Relaxed structures: Pt2GeSi

In Pt2GeSi, one Ge atom in 8 was replaced by As or Sn. All runs used one cell of 32 atoms, in which the atoms and the lattice relaxed.

As substituting for Ge in Pt2GeSi (Pmma), 1 in 8, relaxed in r2SCAN (VASP):
32
Lattice="4.9769 4.9491 4.9969 -4.9769 4.9491 -4.9969 -4.9768 -4.9491 4.997" pbc="T T T"
Ge -4.977 3.716 -1.65
Si -2.511 6.186 -1.62
Pt -4.977 1.237 -0.909
Pt -2.487 3.713 -0.896
Pt -7.48 1.237 0.898
Pt -2.473 1.237 0.898
Pt -4.977 3.727 0.879
Pt 0 3.713 0.88
Pt -2.488 6.186 0.899
Pt 0 8.66 0.88
Si -7.471 -1.242 1.627
Si -2.483 -1.242 1.627
As -4.977 1.237 1.625
Si -2.483 3.716 1.627
Ge 0 6.186 1.63
Ge 0 1.237 1.654
Ge 0 3.708 3.347
Ge -4.977 -1.249 3.353
Si -2.466 1.237 3.377
Ge -4.977 3.724 3.353
Si -2.494 6.186 3.37
Si 2.494 6.186 3.37
Pt -4.977 -3.712 4.123
Pt -2.49 -1.236 4.101
Pt -4.977 1.237 4.129
Pt 0 1.237 4.126
Pt -2.49 3.711 4.101
Pt 2.49 3.711 4.101
Pt -2.489 1.237 5.896
Pt 0 3.697 5.876
Si -2.494 -1.233 6.624
Ge 0 1.237 6.653

As substituting for Ge in Pt2GeSi (Pmma), 1 in 8, relaxed in PBEsol (VASP):
32
Lattice="4.9201 4.9054 5.0099 -4.9201 4.9054 -5.0099 -4.92 -4.9054 5.0099" pbc="T T T"
Ge -4.92 3.684 -1.672
Si -2.473 6.132 -1.631
Pt -4.92 1.226 -0.878
Pt -2.459 3.678 -0.881
Pt -7.393 1.226 0.876
Pt -2.447 1.226 0.876
Pt -4.92 3.691 0.854
Pt 0 3.677 0.859
Pt -2.461 6.132 0.883
Pt 0 8.586 0.859
Si -7.385 -1.23 1.637
Si -2.455 -1.23 1.637
Si -2.455 3.683 1.636
As -4.92 1.226 1.651
Ge 0 1.226 1.677
Ge 0 6.132 1.66
Ge -4.92 -1.233 3.344
Ge -4.92 3.685 3.344
Ge 0 3.674 3.338
Si -2.447 1.226 3.379
Si -2.466 6.132 3.369
Si 2.466 6.132 3.369
Pt -2.461 -1.227 4.129
Pt -2.461 3.68 4.129
Pt 2.461 3.68 4.129
Pt -4.92 -3.679 4.156
Pt -4.92 1.226 4.18
Pt 0 1.226 4.16
Pt -2.459 1.226 5.893
Pt 0 3.667 5.864
Si -2.465 -1.222 6.646
Ge 0 1.226 6.687

Sn substituting for Ge in Pt2GeSi (Pmma), 1 in 8, relaxed in r2SCAN (VASP):
32
Lattice="4.9711 4.9698 5.0248 -4.9711 4.9698 -5.0248 -4.9711 -4.9698 5.0248" pbc="T T T"
Ge -4.971 3.731 -1.662
Si -2.504 6.212 -1.629
Pt -4.971 1.242 -0.949
Pt -2.483 3.734 -0.907
Pt -7.527 1.242 0.88
Pt -2.415 1.242 0.88
Pt 0 3.722 0.888
Pt -4.971 3.802 0.87
Pt -2.492 6.212 0.905
Pt 0 8.703 0.888
Si -7.467 -1.253 1.635
Si -2.475 -1.253 1.635
Si -2.475 3.738 1.635
Sn -4.971 1.242 1.67
Ge 0 1.242 1.674
Ge 0 6.212 1.66
Ge -4.971 -1.255 3.375
Si -2.467 1.242 3.396
Ge -4.971 3.74 3.375
Ge 0 3.723 3.363
Si -2.494 6.212 3.383
Si 2.494 6.212 3.383
Pt -4.971 -3.727 4.139
Pt -2.488 -1.236 4.118
Pt 0 1.242 4.138
Pt -2.488 3.721 4.118
Pt 2.488 3.721 4.118
Pt -4.971 1.242 4.23
Pt -2.479 1.242 5.93
Pt 0 3.653 5.895
Si -2.496 -1.232 6.66
Ge 0 1.242 6.701

Sn substituting for Ge in Pt2GeSi (Pmma), 1 in 8, relaxed in PBEsol (VASP):
32
Lattice="4.9264 4.925 5.0304 -4.9264 4.925 -5.0304 -4.9263 -4.925 5.0304" pbc="T T T"
Ge -4.926 3.698 -1.679
Si -2.482 6.156 -1.634
Pt -4.926 1.231 -0.926
Pt -2.461 3.702 -0.892
Pt -4.926 3.764 0.849
Pt -7.458 1.231 0.865
Pt -2.395 1.231 0.864
Pt 0 3.688 0.868
Pt -2.47 6.156 0.892
Pt 0 8.625 0.868
Si -7.398 -1.239 1.642
Si -2.454 -1.239 1.642
Si -2.454 3.702 1.642
Sn -4.926 1.231 1.689
Ge 0 1.231 1.69
Ge 0 6.156 1.678
Ge -4.926 -1.247 3.365
Si -2.444 1.231 3.396
Ge -4.926 3.709 3.365
Ge 0 3.689 3.351
Si -2.47 6.156 3.381
Si 2.47 6.156 3.381
Pt -2.465 -1.223 4.138
Pt -2.465 3.686 4.138
Pt 2.466 3.686 4.138
Pt -4.926 -3.694 4.164
Pt 0 1.231 4.163
Pt -4.926 1.231 4.252
Pt -2.457 1.231 5.923
Pt 0 3.624 5.879
Si -2.472 -1.223 6.672
Ge 0 1.231 6.722
